Relaxed structures: Ca4IrO6

In Ca4IrO6, one Ca atom in 16 (6-fold site) was replaced by Ba or Hf. All runs used one cell of 44 atoms, in which the atoms and the lattice relaxed.

Ba substituting for Ca (6-fold site) in Ca4IrO6 (R-3c), 1 in 16, spin-polarized, relaxed in r2SCAN (VASP):
{"group": "R32", "cell": {"a": 9.352, "c": 22.862}, "sites": [["Ba", "3a", 0, 0, 0], ["Ca", "3b", 0, 0, 0.5], ["Ca", "6c", 0, 0, 0.2517], ["Ca", "9d", 0, 0.6284, 0], ["Ca", "9e", 0, 0.641, 0.5], ["Ca", "18f", 0.0008, 0.3625, 0.7518], ["Ir", "6c", 0, 0, 0.1292], ["Ir", "6c", 0, 0, 0.3754], ["O", "18f", 0.0329, 0.1926, 0.1794], ["O", "18f", 0.0329, 0.8333, 0.9193], ["O", "18f", 0.0362, 0.1952, 0.6764], ["O", "18f", 0.0363, 0.8443, 0.4269]]}

Ba substituting for Ca (6-fold site) in Ca4IrO6 (R-3c), 1 in 16, spin-polarized, relaxed in PBEsol (Quantum ESPRESSO):
{"group": "R32", "cell": {"a": 9.268, "c": 22.703}, "sites": [["Ba", "3a", 0, 0, 0], ["Ca", "3b", 0, 0, 0.5], ["Ca", "6c", 0, 0, 0.2517], ["Ca", "9d", 0, 0.628, 0], ["Ca", "9e", 0, 0.6417, 0.5], ["Ca", "18f", 0.0009, 0.3619, 0.752], ["Ir", "6c", 0, 0, 0.1294], ["Ir", "6c", 0, 0, 0.3753], ["O", "18f", 0.0331, 0.1931, 0.1796], ["O", "18f", 0.0334, 0.8328, 0.9188], ["O", "18f", 0.0359, 0.195, 0.6764], ["O", "18f", 0.0362, 0.8444, 0.4269]]}

Hf substituting for Ca (6-fold site) in Ca4IrO6 (R-3c), 1 in 16, spin-polarized, relaxed in r2SCAN (VASP):
{"group": "R32", "cell": {"a": 9.335, "c": 22.311}, "sites": [["Ca", "3b", 0, 0, 0.5], ["Ca", "6c", 0, 0, 0.2488], ["Ca", "9d", 0, 0.6315, 0], ["Ca", "9e", 0, 0.6352, 0.5], ["Ca", "18f", 0.0041, 0.3647, 0.2497], ["Hf", "3a", 0, 0, 0], ["Ir", "6c", 0, 0, 0.1223], ["Ir", "6c", 0, 0, 0.3748], ["O", "18f", 0.0223, 0.8318, 0.4276], ["O", "18f", 0.0253, 0.1886, 0.6776], ["O", "18f", 0.0333, 0.1931, 0.1769], ["O", "18f", 0.0349, 0.8501, 0.9378]]}

Hf substituting for Ca (6-fold site) in Ca4IrO6 (R-3c), 1 in 16, spin-polarized, relaxed in PBEsol (Quantum ESPRESSO):
{"group": "R32", "cell": {"a": 9.255, "c": 22.121}, "sites": [["Ca", "3b", 0, 0, 0.5], ["Ca", "6c", 0, 0, 0.2491], ["Ca", "9d", 0, 0.6315, 0], ["Ca", "9e", 0, 0.6368, 0.5], ["Ca", "18f", 0.0051, 0.3641, 0.2498], ["Hf", "3a", 0, 0, 0], ["Ir", "6c", 0, 0, 0.1224], ["Ir", "6c", 0, 0, 0.3749], ["O", "18f", 0.0235, 0.8322, 0.4278], ["O", "18f", 0.0259, 0.1892, 0.6777], ["O", "18f", 0.0326, 0.1924, 0.1767], ["O", "18f", 0.0342, 0.8484, 0.9369]]}
